Relaxed structures: UO2Br

A uniaxial stress strained UO2Br along [100]. Positive strain is tensile. The atoms and the rest of the lattice relaxed, so that the only stress is the imposed one.

UO2Br (Cmcm), spin-polarized, relaxed in rVV10 (our DFT code):
{"group": "Cmcm", "cell": {"a": 4.169, "b": 20.174, "c": 4.023}, "sites": [["Br", "4c", 0, 0.3113, 0.25], ["O", "4c", 0, 0.0815, 0.25], ["O", "4c", 0, 0.463, 0.25], ["U", "4c", 0, 0.4204, 0.75]]}

UO2Br (Cmcm), spin-polarized, relaxed in optB86b-vdW+U (VASP):
{"group": "Cmcm", "cell": {"a": 4.183, "b": 20.282, "c": 4.02}, "sites": [["Br", "4c", 0, 0.3129, 0.25], ["O", "4c", 0, 0.0819, 0.25], ["O", "4c", 0, 0.464, 0.25], ["U", "4c", 0, 0.4204, 0.75]]}

UO2Br (Cmcm), spin-polarized, relaxed in vdW-DF2 (VASP):
{"group": "Cmcm", "cell": {"a": 4.216, "b": 21.015, "c": 4.061}, "sites": [["Br", "4c", 0, 0.3145, 0.25], ["O", "4c", 0, 0.0809, 0.25], ["O", "4c", 0, 0.4631, 0.25], ["U", "4c", 0, 0.4215, 0.75]]}

UO2Br (Cmcm), spin-polarized, relaxed in r2SCAN+D3(BJ) (our DFT code):
{"group": "Cmcm", "cell": {"a": 4.118, "b": 20.449, "c": 3.955}, "sites": [["Br", "4c", 0, 0.3149, 0.25], ["O", "4c", 0, 0.0804, 0.25], ["O", "4c", 0, 0.4636, 0.25], ["U", "4c", 0, 0.4212, 0.75]]}

UO2Br (Cmcm), spin-polarized, relaxed in HSE06+D3(BJ) (our DFT code):
{"group": "Cmcm", "cell": {"a": 4.078, "b": 20.017, "c": 3.927}, "sites": [["Br", "4c", 0, 0.3124, 0.25], ["O", "4c", 0, 0.0817, 0.25], ["O", "4c", 0, 0.4632, 0.25], ["U", "4c", 0, 0.4201, 0.75]]}

UO2Br (Cmcm), +0.8% uniaxial strain along [100], spin-polarized, relaxed in rVV10 (our DFT code):
{"group": "Cmcm", "cell": {"a": 4.202, "b": 20.139, "c": 4.02}, "sites": [["Br", "4c", 0, 0.311, 0.25], ["O", "4c", 0, 0.0815, 0.25], ["O", "4c", 0, 0.463, 0.25], ["U", "4c", 0, 0.4203, 0.75]]}

UO2Br (Cmcm), +0.8% uniaxial strain along [100], spin-polarized, relaxed in vdW-DF2 (VASP):
{"group": "Cmcm", "cell": {"a": 4.25, "b": 20.98, "c": 4.058}, "sites": [["Br", "4c", 0, 0.3142, 0.75], ["O", "4c", 0, 0.0808, 0.75], ["O", "4c", 0, 0.463, 0.75], ["U", "4c", 0, 0.4214, 0.25]]}

UO2Br (Cmcm), +0.8% uniaxial strain along [100], spin-polarized, relaxed in r2SCAN+D3(BJ) (our DFT code):
{"group": "Cmcm", "cell": {"a": 4.151, "b": 20.423, "c": 3.952}, "sites": [["Br", "4c", 0, 0.3147, 0.25], ["O", "4c", 0, 0.0804, 0.25], ["O", "4c", 0, 0.4635, 0.25], ["U", "4c", 0, 0.4211, 0.75]]}

UO2Br (Cmcm), +0.8% uniaxial strain along [100], spin-polarized, relaxed in HSE06+D3(BJ) (our DFT code):
{"group": "Cmcm", "cell": {"a": 4.111, "b": 19.981, "c": 3.924}, "sites": [["Br", "4c", 0, 0.3121, 0.75], ["O", "4c", 0, 0.0817, 0.75], ["O", "4c", 0, 0.4631, 0.75], ["U", "4c", 0, 0.42, 0.25]]}

UO2Br (Cmcm), +1.6% uniaxial strain along [100], spin-polarized, relaxed in rVV10 (our DFT code):
{"group": "Cmcm", "cell": {"a": 4.236, "b": 20.103, "c": 4.018}, "sites": [["Br", "4c", 0, 0.3107, 0.25], ["O", "4c", 0, 0.0816, 0.25], ["O", "4c", 0, 0.4629, 0.25], ["U", "4c", 0, 0.4202, 0.75]]}

UO2Br (Cmcm), +1.6% uniaxial strain along [100], spin-polarized, relaxed in vdW-DF2 (VASP):
{"group": "Cmcm", "cell": {"a": 4.284, "b": 20.947, "c": 4.055}, "sites": [["Br", "4c", 0, 0.3139, 0.75], ["O", "4c", 0, 0.0808, 0.75], ["O", "4c", 0, 0.4629, 0.75], ["U", "4c", 0, 0.4213, 0.25]]}

UO2Br (Cmcm), +1.6% uniaxial strain along [100], spin-polarized, relaxed in r2SCAN+D3(BJ) (our DFT code):
{"group": "Cmcm", "cell": {"a": 4.183, "b": 20.395, "c": 3.949}, "sites": [["Br", "4c", 0, 0.3145, 0.25], ["O", "4c", 0, 0.0805, 0.25], ["O", "4c", 0, 0.4634, 0.25], ["U", "4c", 0, 0.421, 0.75]]}

UO2Br (Cmcm), +1.6% uniaxial strain along [100], spin-polarized, relaxed in HSE06+D3(BJ) (our DFT code):
{"group": "Cmcm", "cell": {"a": 4.144, "b": 19.953, "c": 3.921}, "sites": [["Br", "4c", 0, 0.3119, 0.25], ["O", "4c", 0, 0.0818, 0.25], ["O", "4c", 0, 0.463, 0.25], ["U", "4c", 0, 0.4199, 0.75]]}

UO2Br (Cmcm), +2.4% uniaxial strain along [100], spin-polarized, relaxed in rVV10 (our DFT code):
{"group": "Cmcm", "cell": {"a": 4.269, "b": 20.066, "c": 4.015}, "sites": [["Br", "4c", 0, 0.3104, 0.75], ["O", "4c", 0, 0.0816, 0.75], ["O", "4c", 0, 0.4628, 0.75], ["U", "4c", 0, 0.42, 0.25]]}

UO2Br (Cmcm), +2.4% uniaxial strain along [100], spin-polarized, relaxed in optB86b-vdW+U (VASP):
{"group": "Cmcm", "cell": {"a": 4.283, "b": 20.175, "c": 4.012}, "sites": [["Br", "4c", 0, 0.312, 0.25], ["O", "4c", 0, 0.082, 0.25], ["O", "4c", 0, 0.4637, 0.25], ["U", "4c", 0, 0.4199, 0.75]]}

UO2Br (Cmcm), +2.4% uniaxial strain along [100], spin-polarized, relaxed in vdW-DF2 (VASP):
{"group": "Cmcm", "cell": {"a": 4.317, "b": 20.913, "c": 4.052}, "sites": [["Br", "4c", 0, 0.3136, 0.25], ["O", "4c", 0, 0.0809, 0.25], ["O", "4c", 0, 0.4628, 0.25], ["U", "4c", 0, 0.4212, 0.75]]}

UO2Br (Cmcm), +2.4% uniaxial strain along [100], spin-polarized, relaxed in r2SCAN+D3(BJ) (our DFT code):
{"group": "Cmcm", "cell": {"a": 4.216, "b": 20.366, "c": 3.946}, "sites": [["Br", "4c", 0, 0.3142, 0.25], ["O", "4c", 0, 0.0805, 0.25], ["O", "4c", 0, 0.4633, 0.25], ["U", "4c", 0, 0.4209, 0.75]]}

UO2Br (Cmcm), +2.4% uniaxial strain along [100], spin-polarized, relaxed in HSE06+D3(BJ) (our DFT code):
{"group": "Cmcm", "cell": {"a": 4.176, "b": 19.924, "c": 3.917}, "sites": [["Br", "4c", 0, 0.3117, 0.25], ["O", "4c", 0, 0.0819, 0.25], ["O", "4c", 0, 0.4629, 0.25], ["U", "4c", 0, 0.4197, 0.75]]}

UO2Br (Cmcm), +2.4% uniaxial strain along [100], other dimensions held, spin-polarized, relaxed in rVV10 (our DFT code):
{"group": "Cmcm", "cell": {"a": 4.269, "b": 20.174, "c": 4.023}, "sites": [["Br", "4c", 0, 0.3114, 0.75], ["O", "4c", 0, 0.0811, 0.75], ["O", "4c", 0, 0.463, 0.75], ["U", "4c", 0, 0.4206, 0.25]]}

UO2Br (Cmcm), +2.4% uniaxial strain along [100], other dimensions held, spin-polarized, relaxed in vdW-DF2 (VASP):
{"group": "Cmcm", "cell": {"a": 4.317, "b": 21.015, "c": 4.061}, "sites": [["Br", "4c", 0, 0.3146, 0.25], ["O", "4c", 0, 0.0803, 0.25], ["O", "4c", 0, 0.4631, 0.25], ["U", "4c", 0, 0.4217, 0.75]]}

UO2Br (Cmcm), +2.4% uniaxial strain along [100], other dimensions held, spin-polarized, relaxed in r2SCAN+D3(BJ) (our DFT code):
{"group": "Cmcm", "cell": {"a": 4.216, "b": 20.451, "c": 3.955}, "sites": [["Br", "4c", 0, 0.3151, 0.25], ["O", "4c", 0, 0.08, 0.25], ["O", "4c", 0, 0.4635, 0.25], ["U", "4c", 0, 0.4213, 0.75]]}

UO2Br (Cmcm), +2.4% uniaxial strain along [100], other dimensions held, spin-polarized, relaxed in HSE06+D3(BJ) (our DFT code):
{"group": "Cmcm", "cell": {"a": 4.176, "b": 20.009, "c": 3.928}, "sites": [["Br", "4c", 0, 0.3126, 0.25], ["O", "4c", 0, 0.0813, 0.25], ["O", "4c", 0, 0.4631, 0.25], ["U", "4c", 0, 0.4202, 0.75]]}
